Relaxed structures: In3Ga2P2As3

In In3Ga2P2As3, every Ga atom was replaced by B or Al. Each began in the structure of In3Ga2P2As3, and the atoms and the lattice relaxed within its symmetry.

In3Ga2P2As3 (R3m), relaxed in r2SCAN:
{"group": "R3m", "cell": {"a": 4.136, "c": 50.843}, "sites": [["As", "3a", 0, 0, 0.1977], ["As", "3a", 0, 0, 0.3994], ["As", "3a", 0, 0, 0.6023], ["Ga", "3a", 0, 0, 0.1496], ["Ga", "3a", 0, 0, 0.9508], ["In", "3a", 0, 0, 0.3478], ["In", "3a", 0, 0, 0.5504], ["In", "3a", 0, 0, 0.7523], ["P", "3a", 0, 0, 0.8026], ["P", "3a", 0, 0, 0.9972]]}

In3Ga2P2As3 (R3m), relaxed in PBEsol:
{"group": "R3m", "cell": {"a": 4.123, "c": 50.658}, "sites": [["As", "3a", 0, 0, 0.3977], ["As", "3a", 0, 0, 0.6006], ["As", "3a", 0, 0, 0.8024], ["Ga", "3a", 0, 0, 0.0492], ["Ga", "3a", 0, 0, 0.8506], ["In", "3a", 0, 0, 0.2476], ["In", "3a", 0, 0, 0.4496], ["In", "3a", 0, 0, 0.6523], ["P", "3a", 0, 0, 0.0027], ["P", "3a", 0, 0, 0.1974]]}

In3Ga2P2As3 (R3m), relaxed in r2SCAN+D3(BJ)-ATM+SOC:
{"group": "R3m", "cell": {"a": 4.118, "c": 50.655}, "sites": [["As", "3a", 0, 0, 0.1976], ["As", "3a", 0, 0, 0.3994], ["As", "3a", 0, 0, 0.6023], ["Ga", "3a", 0, 0, 0.1495], ["Ga", "3a", 0, 0, 0.9508], ["In", "3a", 0, 0, 0.3478], ["In", "3a", 0, 0, 0.5504], ["In", "3a", 0, 0, 0.7523], ["P", "3a", 0, 0, 0.8027], ["P", "3a", 0, 0, 0.9972]]}

In3Ga2P2As3 (R3m), relaxed in PBEsol0:
{"group": "R3m", "cell": {"a": 4.093, "c": 50.384}, "sites": [["As", "3a", 0, 0, 0.3978], ["As", "3a", 0, 0, 0.6006], ["As", "3a", 0, 0, 0.8023], ["Ga", "3a", 0, 0, 0.0492], ["Ga", "3a", 0, 0, 0.8505], ["In", "3a", 0, 0, 0.2477], ["In", "3a", 0, 0, 0.4496], ["In", "3a", 0, 0, 0.6522], ["P", "3a", 0, 0, 0.0027], ["P", "3a", 0, 0, 0.1974]]}

In3Ga2P2As3 (R3m), relaxed in HSE06:
{"group": "R3m", "cell": {"a": 4.137, "c": 50.902}, "sites": [["As", "3a", 0, 0, 0.3978], ["As", "3a", 0, 0, 0.6006], ["As", "3a", 0, 0, 0.8023], ["Ga", "3a", 0, 0, 0.0491], ["Ga", "3a", 0, 0, 0.8505], ["In", "3a", 0, 0, 0.2478], ["In", "3a", 0, 0, 0.4496], ["In", "3a", 0, 0, 0.6522], ["P", "3a", 0, 0, 0.0026], ["P", "3a", 0, 0, 0.1975]]}

In3B2P2As3 (R3m), unstable to distortion according to a learned potential, relaxed in r2SCAN:
{"group": "R3m", "cell": {"a": 3.891, "c": 49.039}, "sites": [["As", "3a", 0, 0, 0.3953], ["As", "3a", 0, 0, 0.602], ["As", "3a", 0, 0, 0.806], ["B", "3a", 0, 0, 0.0491], ["B", "3a", 0, 0, 0.8477], ["In", "3a", 0, 0, 0.2443], ["In", "3a", 0, 0, 0.4486], ["In", "3a", 0, 0, 0.6547], ["P", "3a", 0, 0, 0.0094], ["P", "3a", 0, 0, 0.1928]]}

In3B2P2As3 (R3m), unstable to distortion according to a learned potential, relaxed in PBEsol:
{"group": "R3m", "cell": {"a": 3.856, "c": 48.957}, "sites": [["As", "3a", 0, 0, 0.3952], ["As", "3a", 0, 0, 0.6021], ["As", "3a", 0, 0, 0.8062], ["B", "3a", 0, 0, 0.0493], ["B", "3a", 0, 0, 0.8479], ["In", "3a", 0, 0, 0.244], ["In", "3a", 0, 0, 0.4484], ["In", "3a", 0, 0, 0.6547], ["P", "3a", 0, 0, 0.0097], ["P", "3a", 0, 0, 0.1925]]}

In3B2P2As3 (R3m), unstable to distortion according to a learned potential, relaxed in r2SCAN+D3(BJ)-ATM+SOC:
{"group": "R3m", "cell": {"a": 3.872, "c": 48.923}, "sites": [["As", "3a", 0, 0, 0.194], ["As", "3a", 0, 0, 0.398], ["As", "3a", 0, 0, 0.6047], ["B", "3a", 0, 0, 0.1522], ["B", "3a", 0, 0, 0.9509], ["In", "3a", 0, 0, 0.3453], ["In", "3a", 0, 0, 0.5514], ["In", "3a", 0, 0, 0.7557], ["P", "3a", 0, 0, 0.8072], ["P", "3a", 0, 0, 0.9906]]}

In3B2P2As3 (R3m), unstable to distortion according to a learned potential, relaxed in PBEsol0:
{"group": "R3m", "cell": {"a": 3.833, "c": 48.67}, "sites": [["As", "3a", 0, 0, 0.3954], ["As", "3a", 0, 0, 0.602], ["As", "3a", 0, 0, 0.8058], ["B", "3a", 0, 0, 0.049], ["B", "3a", 0, 0, 0.8475], ["In", "3a", 0, 0, 0.2448], ["In", "3a", 0, 0, 0.4487], ["In", "3a", 0, 0, 0.6544], ["P", "3a", 0, 0, 0.0093], ["P", "3a", 0, 0, 0.1931]]}

In3B2P2As3 (R3m), unstable to distortion according to a learned potential, relaxed in HSE06:
{"group": "R3m", "cell": {"a": 3.874, "c": 49.032}, "sites": [["As", "3a", 0, 0, 0.1941], ["As", "3a", 0, 0, 0.398], ["As", "3a", 0, 0, 0.6046], ["B", "3a", 0, 0, 0.1526], ["B", "3a", 0, 0, 0.9512], ["In", "3a", 0, 0, 0.3455], ["In", "3a", 0, 0, 0.5511], ["In", "3a", 0, 0, 0.7552], ["P", "3a", 0, 0, 0.8069], ["P", "3a", 0, 0, 0.9907]]}

In3Al2P2As3 (R3m), relaxed in r2SCAN:
{"group": "R3m", "cell": {"a": 4.136, "c": 50.782}, "sites": [["Al", "3a", 0, 0, 0.1494], ["Al", "3a", 0, 0, 0.9506], ["As", "3a", 0, 0, 0.1976], ["As", "3a", 0, 0, 0.3994], ["As", "3a", 0, 0, 0.6024], ["In", "3a", 0, 0, 0.3477], ["In", "3a", 0, 0, 0.5504], ["In", "3a", 0, 0, 0.7524], ["P", "3a", 0, 0, 0.8029], ["P", "3a", 0, 0, 0.9971]]}

In3Al2P2As3 (R3m), relaxed in PBEsol:
{"group": "R3m", "cell": {"a": 4.126, "c": 50.574}, "sites": [["Al", "3a", 0, 0, 0.1492], ["Al", "3a", 0, 0, 0.9506], ["As", "3a", 0, 0, 0.1976], ["As", "3a", 0, 0, 0.3995], ["As", "3a", 0, 0, 0.6024], ["In", "3a", 0, 0, 0.3477], ["In", "3a", 0, 0, 0.5504], ["In", "3a", 0, 0, 0.7524], ["P", "3a", 0, 0, 0.8029], ["P", "3a", 0, 0, 0.9972]]}

In3Al2P2As3 (R3m), relaxed in r2SCAN+D3(BJ)-ATM+SOC:
{"group": "R3m", "cell": {"a": 4.12, "c": 50.591}, "sites": [["Al", "3a", 0, 0, 0.1494], ["Al", "3a", 0, 0, 0.9506], ["As", "3a", 0, 0, 0.1975], ["As", "3a", 0, 0, 0.3994], ["As", "3a", 0, 0, 0.6024], ["In", "3a", 0, 0, 0.3477], ["In", "3a", 0, 0, 0.5505], ["In", "3a", 0, 0, 0.7524], ["P", "3a", 0, 0, 0.8029], ["P", "3a", 0, 0, 0.9971]]}

In3Al2P2As3 (R3m), relaxed in PBEsol0:
{"group": "R3m", "cell": {"a": 4.1, "c": 50.314}, "sites": [["Al", "3a", 0, 0, 0.0494], ["Al", "3a", 0, 0, 0.8507], ["As", "3a", 0, 0, 0.3977], ["As", "3a", 0, 0, 0.6005], ["As", "3a", 0, 0, 0.8023], ["In", "3a", 0, 0, 0.2477], ["In", "3a", 0, 0, 0.4496], ["In", "3a", 0, 0, 0.6522], ["P", "3a", 0, 0, 0.0027], ["P", "3a", 0, 0, 0.1972]]}

In3Al2P2As3 (R3m), relaxed in HSE06:
{"group": "R3m", "cell": {"a": 4.135, "c": 50.781}, "sites": [["Al", "3a", 0, 0, 0.1494], ["Al", "3a", 0, 0, 0.9507], ["As", "3a", 0, 0, 0.1976], ["As", "3a", 0, 0, 0.3995], ["As", "3a", 0, 0, 0.6024], ["In", "3a", 0, 0, 0.3477], ["In", "3a", 0, 0, 0.5504], ["In", "3a", 0, 0, 0.7523], ["P", "3a", 0, 0, 0.8028], ["P", "3a", 0, 0, 0.9972]]}

In3Al2P2As3 (R3m), held on the lattice of In3Ga2P2As3, relaxed in r2SCAN:
{"group": "R3m", "cell": {"a": 4.136, "c": 50.844}, "sites": [["Al", "3a", 0, 0, 0.1494], ["Al", "3a", 0, 0, 0.9506], ["As", "3a", 0, 0, 0.1975], ["As", "3a", 0, 0, 0.3994], ["As", "3a", 0, 0, 0.6024], ["In", "3a", 0, 0, 0.3478], ["In", "3a", 0, 0, 0.5505], ["In", "3a", 0, 0, 0.7524], ["P", "3a", 0, 0, 0.8029], ["P", "3a", 0, 0, 0.9971]]}

In3Al2P2As3 (R3m), held on the lattice of In3Ga2P2As3, relaxed in PBEsol:
{"group": "R3m", "cell": {"a": 4.123, "c": 50.658}, "sites": [["Al", "3a", 0, 0, 0.1493], ["Al", "3a", 0, 0, 0.9506], ["As", "3a", 0, 0, 0.1975], ["As", "3a", 0, 0, 0.3994], ["As", "3a", 0, 0, 0.6024], ["In", "3a", 0, 0, 0.3478], ["In", "3a", 0, 0, 0.5505], ["In", "3a", 0, 0, 0.7524], ["P", "3a", 0, 0, 0.8029], ["P", "3a", 0, 0, 0.9972]]}

In3Al2P2As3 (R3m), held on the lattice of In3Ga2P2As3, relaxed in r2SCAN+D3(BJ)-ATM+SOC:
{"group": "R3m", "cell": {"a": 4.118, "c": 50.656}, "sites": [["Al", "3a", 0, 0, 0.1494], ["Al", "3a", 0, 0, 0.9506], ["As", "3a", 0, 0, 0.1975], ["As", "3a", 0, 0, 0.3994], ["As", "3a", 0, 0, 0.6024], ["In", "3a", 0, 0, 0.3478], ["In", "3a", 0, 0, 0.5505], ["In", "3a", 0, 0, 0.7524], ["P", "3a", 0, 0, 0.8029], ["P", "3a", 0, 0, 0.9971]]}

In3Al2P2As3 (R3m), held on the lattice of In3Ga2P2As3, relaxed in PBEsol0:
{"group": "R3m", "cell": {"a": 4.094, "c": 50.386}, "sites": [["Al", "3a", 0, 0, 0.0494], ["Al", "3a", 0, 0, 0.8506], ["As", "3a", 0, 0, 0.3977], ["As", "3a", 0, 0, 0.6006], ["As", "3a", 0, 0, 0.8024], ["In", "3a", 0, 0, 0.2477], ["In", "3a", 0, 0, 0.4495], ["In", "3a", 0, 0, 0.6521], ["P", "3a", 0, 0, 0.0027], ["P", "3a", 0, 0, 0.1973]]}

In3Al2P2As3 (R3m), held on the lattice of In3Ga2P2As3, relaxed in HSE06:
{"group": "R3m", "cell": {"a": 4.137, "c": 50.903}, "sites": [["Al", "3a", 0, 0, 0.0493], ["Al", "3a", 0, 0, 0.8506], ["As", "3a", 0, 0, 0.3976], ["As", "3a", 0, 0, 0.6006], ["As", "3a", 0, 0, 0.8024], ["In", "3a", 0, 0, 0.2476], ["In", "3a", 0, 0, 0.4496], ["In", "3a", 0, 0, 0.6523], ["P", "3a", 0, 0, 0.0028], ["P", "3a", 0, 0, 0.1972]]}
